Relaxed structures: SrCoGe2

Films of SrCoGe2 with (11-20) faces were cut to different thicknesses. Each has the bulk's composition, and bare surfaces. Indices refer to the conventional cell of the ordered crystal (R-3m). The in-plane lattice was held at the bulk's, and all atoms relaxed.

SrCoGe2 (R-3m), spin-polarized, relaxed in PBEsol:
{"group": "R-3m", "cell": {"a": 3.991, "c": 16.912}, "sites": [["Co", "3b", 0, 0, 0.5], ["Ge", "6c", 0, 0, 0.2096], ["Sr", "3a", 0, 0, 0]]}

The (11-20) surface of SrCoGe2 (R-3m), 4.0 Å film, spin-polarized, relaxed in PBEsol:
8
Lattice="6.0901 0 0 -2.6148 6.3981 0 0 0 14.9953" pbc="T T F"
Ge 1.656 1.818 6.397
Sr -1.307 3.199 6.4
Ge 1.819 4.581 6.397
Co 3.045 0 6.714
Co 1.738 3.199 8.281
Sr 0 0 8.595
Ge 3.127 1.382 8.598
Ge 0.348 5.017 8.598

The (11-20) surface of SrCoGe2 (R-3m), 4.0 Å film, spin-polarized, relaxed in r2SCAN (doubtful):
8
Lattice="6.1499 -0.0067 0 -2.6476 6.4782 0 0 0 14.9953" pbc="T T F"
Ge 1.667 1.919 6.371
Sr -1.324 3.239 6.4
Ge 1.835 4.552 6.371
Co 3.075 -0.003 6.563
Co 1.751 3.236 8.432
Sr 0 0 8.595
Ge 3.159 1.313 8.624
Ge 0.344 5.158 8.624

The (11-20) surface of SrCoGe2 (R-3m), 6.0 Å film, spin-polarized, relaxed in PBEsol:
12
Lattice="6.0901 0 0 -2.6148 6.3981 0 0 0 16.9906" pbc="T T F"
Sr -1.307 3.199 6.292
Ge 1.719 1.912 6.425
Ge 1.756 4.486 6.425
Co 3.045 0 6.666
Sr 0 0 8.495
Ge 3.323 1.433 8.495
Co 1.738 3.199 8.495
Ge 0.153 4.965 8.495
Co 3.045 0 10.325
Ge 1.719 1.912 10.565
Ge 1.756 4.486 10.565
Sr -1.307 3.199 10.698

The (11-20) surface of SrCoGe2 (R-3m), 8.0 Å film, spin-polarized, relaxed in PBEsol:
16
Lattice="6.0901 0 0 -2.6148 6.3981 0 0 0 18.9858" pbc="T T F"
Sr -1.307 3.199 6.3
Ge 1.742 1.907 6.409
Ge 1.733 4.491 6.409
Co 3.045 0 6.657
Sr 0 0 8.357
Ge 3.286 1.38 8.522
Co 1.738 3.199 8.513
Ge 0.189 5.018 8.522
Co 3.045 0 10.473
Ge 1.497 1.819 10.464
Ge 1.978 4.579 10.464
Sr -1.307 3.199 10.629
Co 1.738 3.199 12.329
Ge 3.04 1.292 12.576
Ge 0.435 5.106 12.576
Sr 0 0 12.686

The (11-20) surface of SrCoGe2 (R-3m), 8.0 Å film, spin-polarized, relaxed in r2SCAN (doubtful):
16
Lattice="6.1499 -0.0067 0 -2.6476 6.4782 0 0 0 18.9858" pbc="T T F"
Sr -1.324 3.239 6.265
Ge 1.693 1.931 6.39
Ge 1.809 4.541 6.39
Co 3.075 -0.003 6.539
Sr 0 0 8.36
Ge 3.293 1.411 8.494
Co 1.751 3.236 8.514
Ge 0.21 5.061 8.494
Co 3.075 -0.003 10.472
Ge 1.533 1.821 10.492
Ge 1.969 4.65 10.492
Sr -1.324 3.239 10.626
Co 1.751 3.236 12.447
Ge 3.133 1.301 12.596
Ge 0.369 5.17 12.596
Sr 0 0 12.721
